CoGaSn (F-43m)

CoGaSn was derived from NiGaSn (F-43m) by replacing Ni by Co.

How was it computed?
Structure relaxed by r2SCAN in our DFT code. Relaxed separately: PBEsol (our DFT code).

Computing times, on virtual CPUs of a shared AMD EPYC server
Method | k-points | One run
r2SCAN (our DFT code) | 11×11×11 | 26 s on 1 CPU
PBEsol (our DFT code) | 11×11×11 | 12 s on 1 CPU
r2SCAN+rVV10 (our DFT code) | 11×11×11 | 14 s on 1 CPU
HSE06 (our DFT code) | 9×9×9 | 28 s on 4 CPUs
RPA@r2SCAN (VASP) | n/a | not given
PBEsol+DMFT (w2dynamics) | 18×18×18 | not given
One run is the wall time to compute the 3-atom cell from scratch, at fixed geometry with those k-points, plus any analysis of its bands, orbitals and charges, which differs between methods. The RPA's time for a cell covers about twenty starts of its program, on the primitive cell and several k-meshes, which count as one run. DMFT's k-points and times are for primitive cells, which can have fewer atoms, and one run covers its bands and all the iterations of its loop.

The properties listed below are for a state with no moment on Co. The plasma energy is the unscreened one, from the bands' slopes on the Fermi surface, which was sampled on a fine grid of its own, and not on the k-mesh. It is not the plasmon's energy, which is shifted by transitions between bands. Among metals that have been measured, Drude fits to optical data mostly come within 10% of such values for simple and noble metals. They are up to about 40% lower for transition metals and their compounds, and lower still for strongly correlated ones. The resistivity is only the part that phonons cause in a perfect, ordered crystal, by the Boltzmann equation with harmonic phonons and no thermal expansion. In tests, half of 74 compounds measured 1.1 to 2 times r2SCAN's value, or 1.2 to 2.1 times PBEsol's, in part from their defects. A quarter measured more, carbides often several times as much, and a few about a third less than was computed.

Where are the atoms?
The crystal is cubic (F-43m). Its primitive cell in POSCAR format:
CoGaSn
1.0
0 2.9384 2.9384
2.9384 0 2.9384
2.9384 2.9384 0
Co Ga Sn
1 1 1
Direct
0 0 0
0.75 0.75 0.75
0.25 0.25 0.25

What is known of its stability?
At 0 K, r2SCAN finds no imaginary vibration in a supercell of 192 atoms. The RPA's numerical error is about 5 meV per atom in a crystal with a clear gap and 15 in one without, or at times three times that, so it doesn't resolve smaller differences. Its formation energies count from magnetic elements whose own energies can be 0.1 to 0.2 eV per atom off. In RPA@r2SCAN (VASP), at the r2SCAN geometry, this crystal's formation energy from the elements is −0.087 eV/atom.

What does the calculation predict?
Property | Method and value
Formation energy (eV/atom) | r2SCAN gives −0.010, PBEsol gives −0.154
Volume per atom (Å³) | r2SCAN gives 16.91, PBEsol gives 16.72
Resistivity from phonons at 300 K (mean over directions), in μΩ cm | r2SCAN gives 14.2, PBEsol gives 13.3
Drude plasma energy (mean over directions), in eV | r2SCAN gives 6.38, PBEsol gives 6.33

It has no band gap in r2SCAN. It has none in HSE06 either. Dynamical mean-field theory (PBEsol+DMFT in w2dynamics; U = 7.3 eV and J = 0.88 eV on Co d) describes the paramagnet at 600 K. Such results depend on U and J. The paramagnet is a Fermi liquid. It has a mass enhancement of 1.3 and no large unscreened d moment.